Relaxed structures: CdS

Biaxial strain was applied to CdS in the (111) plane. Positive strain is tensile. The atoms and the rest of the lattice relaxed, so that the only stress is the imposed one.

CdS (Fm-3m), relaxed in TM (VASP):
{"group": "Fm-3m", "cell": {"a": 5.428}, "sites": [["Cd", "4a", 0, 0, 0], ["S", "4b", 0, 0, 0.5]]}

CdS (Fm-3m), +1% biaxial strain in the (111) plane, relaxed in r2SCAN (VASP):
{"group": "R-3m", "cell": {"a": 3.899, "c": 9.373}, "sites": [["Cd", "3a", 0, 0, 0], ["S", "3b", 0, 0, 0.5]]}

CdS (Fm-3m), +1% biaxial strain in the (111) plane, relaxed in PBEsol (Quantum ESPRESSO):
{"group": "R-3m", "cell": {"a": 3.861, "c": 9.276}, "sites": [["Cd", "3a", 0, 0, 0], ["S", "3b", 0, 0, 0.5]]}

CdS (Fm-3m), +1% biaxial strain in the (111) plane, relaxed in TM (VASP):
{"group": "R-3m", "cell": {"a": 3.877, "c": 9.307}, "sites": [["Cd", "3a", 0, 0, 0], ["S", "3b", 0, 0, 0.5]]}

CdS (Fm-3m), +2% biaxial strain in the (111) plane, relaxed in r2SCAN (VASP):
{"group": "R-3m", "cell": {"a": 3.938, "c": 9.291}, "sites": [["Cd", "3a", 0, 0, 0], ["S", "3b", 0, 0, 0.5]]}

CdS (Fm-3m), +2% biaxial strain in the (111) plane, relaxed in PBEsol (Quantum ESPRESSO):
{"group": "R-3m", "cell": {"a": 3.899, "c": 9.189}, "sites": [["Cd", "3a", 0, 0, 0], ["S", "3b", 0, 0, 0.5]]}

CdS (Fm-3m), +2% biaxial strain in the (111) plane, relaxed in TM (VASP):
{"group": "R-3m", "cell": {"a": 3.915, "c": 9.212}, "sites": [["Cd", "3a", 0, 0, 0], ["S", "3b", 0, 0, 0.5]]}

CdS (Fm-3m), +3% biaxial strain in the (111) plane, relaxed in r2SCAN (VASP):
{"group": "R-3m", "cell": {"a": 3.976, "c": 9.209}, "sites": [["Cd", "3a", 0, 0, 0], ["S", "3b", 0, 0, 0.5]]}

CdS (Fm-3m), +3% biaxial strain in the (111) plane, relaxed in PBEsol (Quantum ESPRESSO):
{"group": "R-3m", "cell": {"a": 3.938, "c": 9.102}, "sites": [["Cd", "3a", 0, 0, 0], ["S", "3b", 0, 0, 0.5]]}

CdS (Fm-3m), +3% biaxial strain in the (111) plane, relaxed in TM (VASP):
{"group": "R-3m", "cell": {"a": 3.953, "c": 9.118}, "sites": [["Cd", "3a", 0, 0, 0], ["S", "3b", 0, 0, 0.5]]}

CdS (Fm-3m), +3% biaxial strain in the (111) plane, other dimensions held, relaxed in r2SCAN (VASP):
{"group": "R-3m", "cell": {"a": 3.976, "c": 9.456}, "sites": [["Cd", "3a", 0, 0, 0], ["S", "3b", 0, 0, 0.5]]}

CdS (Fm-3m), +3% biaxial strain in the (111) plane, other dimensions held, relaxed in PBEsol (Quantum ESPRESSO):
{"group": "R-3m", "cell": {"a": 3.938, "c": 9.364}, "sites": [["Cd", "3a", 0, 0, 0], ["S", "3b", 0, 0, 0.5]]}

CdS (Fm-3m), +3% biaxial strain in the (111) plane, other dimensions held, relaxed in TM (VASP):
{"group": "R-3m", "cell": {"a": 3.953, "c": 9.402}, "sites": [["Cd", "3a", 0, 0, 0], ["S", "3b", 0, 0, 0.5]]}
